Magnetic moments of BaY2MnO5 (I4/mcm)

The starting structure is that of BaNd2ZnO5 (I4/mcm), with Zn replaced by Mn, and Nd replaced by Y.

Method
VASP relaxed the atoms and the lattice in PBE+U, with PBE PAW potentials (O, Mn_pv, Y_sv, Ba_sv_GW), a 520 eV cutoff, Gaussian smearing of 0.05 eV, U = 3.9 eV on Mn d and 5×5×5 k-points along the computed cell's own vectors. r2SCAN was run once at that geometry, with no U, from the same starting spins. The spins are collinear and spin–orbit coupling is left out, so no moment has an orbital part. An atom's moment is the part within a sphere round it, so the atoms' moments needn't add up to the cell's. In a test, such moments on V to Ni lay typically 0.2 to 0.4 μB from measured ordered moments. In a test, a search of spin orders like the one below ended with antiparallel spins for three in four known antiferromagnets, and with parallel ones for seven in eight ferromagnets.

Computing times, on virtual CPUs of a shared Intel Xeon server
Method | k-points | Work | Runs | Total CPU time
PBE+U (VASP) | 5×5×5 | 1 cell of 18 atoms, relaxed | 5 | 80 min
r2SCAN (VASP) | 5×5×5 | 1 cell of 18 atoms, fixed geometry | 1 | 40 min
A total includes any relaxation, mostly from another method's geometry, and further runs for band edges, spin states, other properties or references, whose cells and meshes can differ.

The PBE+U formation energy is against the pure elements, each relaxed by the same method but with no U on Mn. It includes the fitted corrections of Wang et al. (2021) that the Materials Project uses: −0.687 eV for each O and −1.668 eV for each Mn. In a test on known compounds, such values lay typically 0.05 eV per atom from measured enthalpies, and over 0.18 in one case of ten. It doesn't show whether the crystal is stable against other compounds.

Results
Property | Method and value
Net spin moment of the 18-atom cell | PBE+U gives 0.00 μB, r2SCAN gives 0.00 μB
Formation energy | PBE+U gives −3.254 eV/atom
Volume | PBE+U gives 14.27 Å³ per atom

In PBE+U the state given has antiparallel spins that cancel, and a gap at the computed k-points. Its spins started with sizes of 5 μB on Mn. The crystal was first relaxed from a start with parallel spins, and one other pattern of signs was then tried at that geometry. That lay 12 meV per atom of Mn below the first state, so it was relaxed in its turn and is the one given. The first had parallel spins, with a net moment of 10.00 μB for this cell. An order that wasn't tried may lie lower. The relaxation kept the symmetry of the atoms and their starting spins. Any distortions of under 0.02 Å were then averaged out.

Structure
The crystal is tetragonal (I4/mcm). Its 18-atom cell in fractional coordinates:
a, b, c = 7.512, 7.512, 7.512 Å; α, β, γ = 127.82°, 127.82°, 76.91°
O 0.7726 0.2726 0.7954
O 0.5228 0.0228 0.7954
O 0.2274 0.7274 0.2046
O 0.7274 0.5228 0.5
O 0.0228 0.2274 0.5
O 0.2726 0.4772 0.5
O 0.9772 0.7726 0.5
O 0.4772 0.9772 0.2046
O 0.5 0.5 0
O 0 0 0
Mn 0.75 0.25 0.5
Mn 0.25 0.75 0.5
Y 0.3237 0.1763 0.5
Y 0.1763 0.6763 0.8526
Y 0.8237 0.3237 0.1474
Y 0.6763 0.8237 0.5
Ba 0.25 0.25 0
Ba 0.75 0.75 0

Spin moments in μB, in the same order of atoms:
PBE+U: 0.03 −0.03 −0.03 0.03 0.03 −0.03 −0.03 0.03 0.00 0.00 4.44 −4.44 0.00 0.00 0.00 0.00 0.00 0.00
r2SCAN: 0.06 −0.06 −0.06 0.06 0.06 −0.06 −0.06 0.06 0.00 0.00 4.29 −4.29 0.00 0.00 0.00 0.00 0.00 0.00